Relaxed structures: YSb

Hydrostatic pressure was applied to YSb. The atoms and the lattice relaxed at each pressure.

YSb (Fm-3m), relaxed in PW91 (SIESTA):
{"group": "Fm-3m", "cell": {"a": 6.202}, "sites": [["Sb", "4a", 0, 0, 0], ["Y", "4b", 0, 0, 0.5]]}

YSb (Fm-3m), at 1.5 GPa, relaxed in PBEsol (VASP):
{"group": "Fm-3m", "cell": {"a": 6.073}, "sites": [["Sb", "4a", 0, 0, 0], ["Y", "4b", 0, 0, 0.5]]}

YSb (Fm-3m), at 1.5 GPa, relaxed in PBE (GPAW):
{"group": "Fm-3m", "cell": {"a": 6.149}, "sites": [["Sb", "4a", 0, 0, 0], ["Y", "4b", 0, 0, 0.5]]}

YSb (Fm-3m), at 1.5 GPa, relaxed in r2SCAN (GPAW):
{"group": "Fm-3m", "cell": {"a": 6.157}, "sites": [["Sb", "4a", 0, 0, 0], ["Y", "4b", 0, 0, 0.5]]}

YSb (Fm-3m), at 1.5 GPa, relaxed in PW91 (SIESTA):
{"group": "Fm-3m", "cell": {"a": 6.156}, "sites": [["Sb", "4a", 0, 0, 0], ["Y", "4b", 0, 0, 0.5]]}

YSb (Fm-3m), at 3 GPa, relaxed in PBEsol (VASP):
{"group": "Fm-3m", "cell": {"a": 6.032}, "sites": [["Sb", "4a", 0, 0, 0], ["Y", "4b", 0, 0, 0.5]]}

YSb (Fm-3m), at 3 GPa, relaxed in PBE (GPAW):
{"group": "Fm-3m", "cell": {"a": 6.104}, "sites": [["Sb", "4a", 0, 0, 0], ["Y", "4b", 0, 0, 0.5]]}

YSb (Fm-3m), at 3 GPa, relaxed in r2SCAN (GPAW):
{"group": "Fm-3m", "cell": {"a": 6.114}, "sites": [["Sb", "4a", 0, 0, 0], ["Y", "4b", 0, 0, 0.5]]}

YSb (Fm-3m), at 3 GPa, relaxed in PW91 (SIESTA):
{"group": "Fm-3m", "cell": {"a": 6.112}, "sites": [["Sb", "4a", 0, 0, 0], ["Y", "4b", 0, 0, 0.5]]}

YSb (Fm-3m), at 4.5 GPa, relaxed in PBEsol (VASP):
{"group": "Fm-3m", "cell": {"a": 5.995}, "sites": [["Sb", "4a", 0, 0, 0], ["Y", "4b", 0, 0, 0.5]]}

YSb (Fm-3m), at 4.5 GPa, relaxed in PBE (GPAW):
{"group": "Fm-3m", "cell": {"a": 6.064}, "sites": [["Sb", "4a", 0, 0, 0], ["Y", "4b", 0, 0, 0.5]]}

YSb (Fm-3m), at 4.5 GPa, relaxed in r2SCAN (GPAW):
{"group": "Fm-3m", "cell": {"a": 6.075}, "sites": [["Sb", "4a", 0, 0, 0], ["Y", "4b", 0, 0, 0.5]]}

YSb (Fm-3m), at 4.5 GPa, relaxed in PW91 (SIESTA):
{"group": "Fm-3m", "cell": {"a": 6.074}, "sites": [["Sb", "4a", 0, 0, 0], ["Y", "4b", 0, 0, 0.5]]}
